Relaxed structures: CrSi2

The crystal structure of CrSi2 was changed from P6222 to P6422, AlB2 type, MoSi2 type or fluorite. The composition was held, and the atoms and the lattice relaxed within each structure's symmetry.

CrSi2 (P6222), relaxed in PW91 (VASP):
{"group": "P6_222", "cell": {"a": 4.416, "c": 6.371}, "sites": [["Cr", "3d", 0, 0.5, "1/6"], ["Si", "6j", 0.1662, 0.3324, 0.5]]}

CrSi2 (I4/mmm), relaxed in PBEsol (our DFT code):
{"group": "I4/mmm", "cell": {"a": 3.053, "c": 7.477}, "sites": [["Cr", "2a", 0, 0, 0], ["Si", "4e", 0, 0, 0.3371]]}

CrSi2 (Fm-3m), spin-polarized, unstable to distortion according to a learned potential, relaxed in PBEsol (our DFT code):
{"group": "Fm-3m", "cell": {"a": 5.596}, "sites": [["Cr", "4a", 0, 0, 0], ["Si", "8c", 0.25, 0.25, 0.25]]}

CrSi2 (Fm-3m), spin-polarized, unstable to distortion according to a learned potential, relaxed in PW91 (VASP):
{"group": "Fm-3m", "cell": {"a": 5.669}, "sites": [["Cr", "4a", 0, 0, 0], ["Si", "8c", 0.25, 0.25, 0.25]]}

CrSi2 (Fm-3m), spin-polarized, unstable to distortion according to a learned potential, relaxed in PBE (CP2K):
{"group": "Fm-3m", "cell": {"a": 5.695}, "sites": [["Cr", "4a", 0, 0, 0], ["Si", "8c", 0.25, 0.25, 0.25]]}
